Relaxed structures: Mg2SiGeSb4

In Mg2SiGeSb4, every Sb atom was replaced by P, As or Bi. Each began in the structure of Mg2SiGeSb4, and the atoms and the lattice relaxed within its symmetry.

Mg2SiGeSb4 (I-4), relaxed in SG4 (VASP):
{"group": "I-4", "cell": {"a": 6.405, "c": 11.827}, "sites": [["Ge", "2b", 0, 0, 0.5], ["Mg", "2a", 0, 0, 0], ["Mg", "2c", 0, 0.5, 0.25], ["Sb", "8g", 0.2233, 0.7453, 0.6274], ["Si", "2d", 0, 0.5, 0.75]]}

Mg2SiGeSb4 (I-4), relaxed in B1WC (VASP):
{"group": "I-4", "cell": {"a": 6.373, "c": 11.847}, "sites": [["Ge", "2b", 0, 0, 0.5], ["Mg", "2a", 0, 0, 0], ["Mg", "2c", 0, 0.5, 0.25], ["Sb", "8g", 0.2231, 0.7456, 0.6272], ["Si", "2d", 0, 0.5, 0.75]]}

Mg2SiGeP4 (I-4), relaxed in SG4 (VASP):
{"group": "I-4", "cell": {"a": 5.756, "c": 10.184}, "sites": [["Ge", "2b", 0, 0, 0.5], ["Mg", "2a", 0, 0, 0], ["Mg", "2c", 0, 0.5, 0.25], ["P", "8g", 0.213, 0.7441, 0.6284], ["Si", "2d", 0, 0.5, 0.75]]}

Mg2SiGeP4 (I-4), relaxed in r2SCAN+rVV10 (our DFT code):
{"group": "I-4", "cell": {"a": 5.738, "c": 10.35}, "sites": [["Ge", "2b", 0, 0, 0.5], ["Mg", "2a", 0, 0, 0], ["Mg", "2c", 0, 0.5, 0.25], ["P", "8g", 0.2137, 0.744, 0.6282], ["Si", "2d", 0, 0.5, 0.75]]}

Mg2SiGeP4 (I-4), relaxed in B1WC (VASP):
{"group": "I-4", "cell": {"a": 5.728, "c": 10.263}, "sites": [["Ge", "2b", 0, 0, 0.5], ["Mg", "2a", 0, 0, 0], ["Mg", "2c", 0, 0.5, 0.25], ["P", "8g", 0.2129, 0.7442, 0.6281], ["Si", "2d", 0, 0.5, 0.75]]}

Mg2SiGeP4 (I-4), relaxed in HSE06 (VASP):
{"group": "I-4", "cell": {"a": 5.732, "c": 10.385}, "sites": [["Ge", "2b", 0, 0, 0.5], ["Mg", "2a", 0, 0, 0], ["Mg", "2c", 0, 0.5, 0.25], ["P", "8g", 0.2131, 0.7439, 0.6281], ["Si", "2d", 0, 0.5, 0.75]]}

Mg2SiGeP4 (I-4), relaxed in AM05 (SIESTA):
{"group": "I-4", "cell": {"a": 5.787, "c": 10.428}, "sites": [["Ge", "2b", 0, 0, 0.5], ["Mg", "2a", 0, 0, 0], ["Mg", "2c", 0, 0.5, 0.25], ["P", "8g", 0.2141, 0.7435, 0.6286], ["Si", "2d", 0, 0.5, 0.75]]}

Mg2SiGeAs4 (I-4), relaxed in SG4 (VASP):
{"group": "I-4", "cell": {"a": 5.959, "c": 10.726}, "sites": [["As", "8g", 0.2188, 0.7442, 0.6282], ["Ge", "2b", 0, 0, 0.5], ["Mg", "2a", 0, 0, 0], ["Mg", "2c", 0, 0.5, 0.25], ["Si", "2d", 0, 0.5, 0.75]]}

Mg2SiGeAs4 (I-4), relaxed in B1WC (VASP):
{"group": "I-4", "cell": {"a": 5.923, "c": 10.764}, "sites": [["As", "8g", 0.2185, 0.7445, 0.6279], ["Ge", "2b", 0, 0, 0.5], ["Mg", "2a", 0, 0, 0], ["Mg", "2c", 0, 0.5, 0.25], ["Si", "2d", 0, 0.5, 0.75]]}

Mg2SiGeAs4 (I-4), relaxed in AM05 (SIESTA):
{"group": "I-4", "cell": {"a": 5.99, "c": 10.989}, "sites": [["As", "8g", 0.2199, 0.7435, 0.6285], ["Ge", "2b", 0, 0, 0.5], ["Mg", "2a", 0, 0, 0], ["Mg", "2c", 0, 0.5, 0.25], ["Si", "2d", 0, 0.5, 0.75]]}

Mg2SiGeBi4 (I-4), relaxed in PBEsol (our DFT code):
{"group": "I-4", "cell": {"a": 6.603, "c": 12.266}, "sites": [["Bi", "8g", 0.2274, 0.7453, 0.6273], ["Ge", "2b", 0, 0, 0.5], ["Mg", "2a", 0, 0, 0], ["Mg", "2c", 0, 0.5, 0.25], ["Si", "2d", 0, 0.5, 0.75]]}

Mg2SiGeBi4 (I-4), relaxed in AM05 (VASP):
{"group": "I-4", "cell": {"a": 6.626, "c": 12.376}, "sites": [["Bi", "8g", 0.2276, 0.7454, 0.6272], ["Ge", "2b", 0, 0, 0.5], ["Mg", "2a", 0, 0, 0], ["Mg", "2c", 0, 0.5, 0.25], ["Si", "2d", 0, 0.5, 0.75]]}

Mg2SiGeBi4 (I-4), relaxed in SG4 (VASP):
{"group": "I-4", "cell": {"a": 6.609, "c": 12.147}, "sites": [["Bi", "8g", 0.2268, 0.7452, 0.6273], ["Ge", "2b", 0, 0, 0.5], ["Mg", "2a", 0, 0, 0], ["Mg", "2c", 0, 0.5, 0.25], ["Si", "2d", 0, 0.5, 0.75]]}

Mg2SiGeBi4 (I-4), relaxed in r2SCAN+rVV10 (our DFT code):
{"group": "I-4", "cell": {"a": 6.579, "c": 12.312}, "sites": [["Bi", "8g", 0.2287, 0.7455, 0.6271], ["Ge", "2b", 0, 0, 0.5], ["Mg", "2a", 0, 0, 0], ["Mg", "2c", 0, 0.5, 0.25], ["Si", "2d", 0, 0.5, 0.75]]}

Mg2SiGeBi4 (I-4), relaxed in B1WC (VASP):
{"group": "I-4", "cell": {"a": 6.559, "c": 12.186}, "sites": [["Bi", "8g", 0.2271, 0.7456, 0.6272], ["Ge", "2b", 0, 0, 0.5], ["Mg", "2a", 0, 0, 0], ["Mg", "2c", 0, 0.5, 0.25], ["Si", "2d", 0, 0.5, 0.75]]}

Mg2SiGeBi4 (I-4), relaxed in HSE06 (VASP):
{"group": "I-4", "cell": {"a": 6.585, "c": 12.378}, "sites": [["Bi", "8g", 0.2276, 0.7452, 0.6273], ["Ge", "2b", 0, 0, 0.5], ["Mg", "2a", 0, 0, 0], ["Mg", "2c", 0, 0.5, 0.25], ["Si", "2d", 0, 0.5, 0.75]]}

Mg2SiGeBi4 (I-4), held on the lattice of Mg2SiGeSb4, relaxed in r2SCAN (our DFT code):
{"group": "I-4", "cell": {"a": 6.408, "c": 12.006}, "sites": [["Bi", "8g", 0.2317, 0.7456, 0.6272], ["Ge", "2b", 0, 0, 0.5], ["Mg", "2a", 0, 0, 0], ["Mg", "2c", 0, 0.5, 0.25], ["Si", "2d", 0, 0.5, 0.75]]}

Mg2SiGeBi4 (I-4), held on the lattice of Mg2SiGeSb4, relaxed in PBEsol (our DFT code):
{"group": "I-4", "cell": {"a": 6.399, "c": 11.905}, "sites": [["Bi", "8g", 0.2313, 0.7455, 0.6272], ["Ge", "2b", 0, 0, 0.5], ["Mg", "2a", 0, 0, 0], ["Mg", "2c", 0, 0.5, 0.25], ["Si", "2d", 0, 0.5, 0.75]]}

Mg2SiGeBi4 (I-4), held on the lattice of Mg2SiGeSb4, relaxed in SG4 (VASP):
{"group": "I-4", "cell": {"a": 6.405, "c": 11.827}, "sites": [["Bi", "8g", 0.2307, 0.7454, 0.6273], ["Ge", "2b", 0, 0, 0.5], ["Mg", "2a", 0, 0, 0], ["Mg", "2c", 0, 0.5, 0.25], ["Si", "2d", 0, 0.5, 0.75]]}

Mg2SiGeBi4 (I-4), held on the lattice of Mg2SiGeSb4, relaxed in r2SCAN+rVV10 (our DFT code):
{"group": "I-4", "cell": {"a": 6.391, "c": 11.934}, "sites": [["Bi", "8g", 0.2319, 0.7457, 0.6272], ["Ge", "2b", 0, 0, 0.5], ["Mg", "2a", 0, 0, 0], ["Mg", "2c", 0, 0.5, 0.25], ["Si", "2d", 0, 0.5, 0.75]]}

Mg2SiGeBi4 (I-4), held on the lattice of Mg2SiGeSb4, relaxed in B1WC (VASP):
{"group": "I-4", "cell": {"a": 6.373, "c": 11.848}, "sites": [["Bi", "8g", 0.2308, 0.7455, 0.6269], ["Ge", "2b", 0, 0, 0.5], ["Mg", "2a", 0, 0, 0], ["Mg", "2c", 0, 0.5, 0.25], ["Si", "2d", 0, 0.5, 0.75]]}

Mg2SiGeBi4 (I-4), held on the lattice of Mg2SiGeSb4, relaxed in HSE06 (VASP):
{"group": "I-4", "cell": {"a": 6.395, "c": 11.995}, "sites": [["Bi", "8g", 0.2309, 0.7453, 0.6272], ["Ge", "2b", 0, 0, 0.5], ["Mg", "2a", 0, 0, 0], ["Mg", "2c", 0, 0.5, 0.25], ["Si", "2d", 0, 0.5, 0.75]]}

Mg2SiGeBi4 (I-4), held on the lattice of Mg2SiGeSb4, relaxed in AM05 (SIESTA):
{"group": "I-4", "cell": {"a": 6.454, "c": 12.028}, "sites": [["Bi", "8g", 0.2309, 0.7453, 0.6274], ["Ge", "2b", 0, 0, 0.5], ["Mg", "2a", 0, 0, 0], ["Mg", "2c", 0, 0.5, 0.25], ["Si", "2d", 0, 0.5, 0.75]]}
